Relaxed structures: LaGaO3

One point defect at a time was put into LaGaO3: Ga vacancy; La-on-Ga antisite; La vacancy. The perfect cell has 30 atoms. Its lattice was held, and the atoms relaxed.

A neutral Ga vacancy in LaGaO3 (R-3c), 30-atom cell, spin-polarized, relaxed in PBEsol (Quantum ESPRESSO):
{"group": "P-3", "cell": {"a": 5.528, "c": 13.276}, "sites": [["Ga", "1a", 0, 0, 0], ["Ga", "2d", "1/3", "2/3", 0.1663], ["Ga", "2d", "1/3", "2/3", 0.6704], ["La", "2c", 0, 0, 0.2674], ["La", "2d", "1/3", "2/3", 0.4285], ["La", "2d", "1/3", "2/3", 0.9183], ["O", "6g", 0.0012, 0.5662, 0.2501], ["O", "6g", 0.103, 0.3363, 0.0822], ["O", "6g", 0.1086, 0.763, 0.5836]]}

A neutral La-on-Ga antisite in LaGaO3 (R-3c), 30-atom cell, relaxed in PBEsol (Quantum ESPRESSO):
30
Lattice="5.5279 0 0 -2.764 -4.7873 0 0 0 -13.2763" pbc="T T T"
O 1.284 -1.082 -12.38
La 0.02 -3.139 -12.269
O 3.156 -3.163 -12.222
O 4.056 -0.457 -12.19
Ga 2.786 -1.532 -11.213
O -0.426 -4.681 -10.274
La 2.777 -4.736 -10.243
O 1.522 -2.568 -10.156
O 4.324 -2.045 -10.042
Ga 0.053 -3.2 -9.024
O 1.29 -4.524 -8.405
La 2.805 -1.645 -8.125
O -1.366 -3.759 -7.922
O 0.593 -1.994 -7.594
La 2.637 -4.756 -6.655
O 3.788 -1.408 -5.895
La -0.172 -3.198 -5.402
O 2.056 -3.279 -5.051
O 1.382 -0.447 -5.091
Ga 2.674 -1.591 -4.336
O -1.401 -2.581 -3.423
O 0.435 -4.76 -3.243
La 2.781 -4.701 -3.13
O 1.332 -1.949 -2.975
Ga 0.035 -3.129 -2.201
O -1.266 -4.184 -1.183
O -0.416 -1.558 -1.092
La 2.759 -1.52 -1.108
O 1.493 -3.646 -1.004
Ga 2.773 -4.745 -0.058

A neutral La vacancy in LaGaO3 (R-3c), 30-atom cell, spin-polarized, relaxed in PBEsol (Quantum ESPRESSO):
{"group": "P321", "cell": {"a": 5.528, "c": 13.276}, "sites": [["Ga", "2c", 0, 0, 0.2434], ["Ga", "2d", "1/3", "2/3", 0.4152], ["Ga", "2d", "1/3", "2/3", 0.9142], ["La", "1b", 0, 0, 0.5], ["La", "2d", "1/3", "2/3", 0.1581], ["La", "2d", "1/3", "2/3", 0.6672], ["O", "3e", 0, 0.5307, 0], ["O", "3f", 0, 0.4378, 0.5], ["O", "6g", 0.1029, 0.7737, 0.3355], ["O", "6g", 0.1079, 0.3504, 0.8235]]}
